Tetragonal Bi2MnCoO6 from first principles

Bi2MnCoO6 was built from Bi2FeCoO6 (P4mm) by replacing Fe by Mn.

Method
Structure relaxed by PBEsol in the program VASP.

Computing times, on virtual CPUs of a shared server
Method | k-points | One run
PBEsol (VASP) | 9×9×4 | 3 min on 4 CPUs
One run is the wall time to compute the 10-atom cell from scratch, at fixed geometry with those k-points, plus any analysis of its bands, orbitals and charges, which differs between methods.

A machine-learned potential finds that this structure, once disturbed, distorts and gains at least 51 meV per atom. The density of states is a broadened average over interpolated bands, and can be 20% or more from the value at the Fermi level itself. The orbitals' densities at the program's own Fermi level add up to more than the PBEsol density of states. Two such values in three are over 10% too low, and some by half. PBEsol often misses the gap of magnetic compounds like this one. The formation energy's elemental references include antiferromagnetic fcc Mn. Bulk Bi2MnCoO6 was computed with parallel spins. At its relaxed geometry under PBEsol, one antiparallel start ends about 70 meV per magnetic atom higher, and no other order was tried.

Properties
Property | PBEsol
Formation energy (eV/atom) | −1.299
Spin moment per atom (μB) | 0.41
Volume per atom (Å³) | 11.36
Density of states at E_F (states/eV per atom) | 0.26

It has no band gap in PBEsol, and the states at the Fermi level are mainly Co d and Mn d. The machine-learned potential MACE-MPA-0 has no result, as it relaxes the crystal to another structure.

Structure
data_Bi2MnCoO6
_symmetry_space_group_name_H-M 'P4mm'
_symmetry_Int_Tables_number 99
_cell_length_a 3.771
_cell_length_b 3.771
_cell_length_c 7.991
_cell_angle_alpha 90
_cell_angle_beta 90
_cell_angle_gamma 90
loop_
_atom_site_label
_atom_site_fract_x
_atom_site_fract_y
_atom_site_fract_z
O1 0.5 0.5 0.0781
O2 0.5 0.5 0.5811
O3 0 0.5 0.3486
O4 0 0.5 0.8492
Mn1 0.5 0.5 0.8155
Co1 0.5 0.5 0.316
Bi1 0 0 0.037
Bi2 0 0 0.5206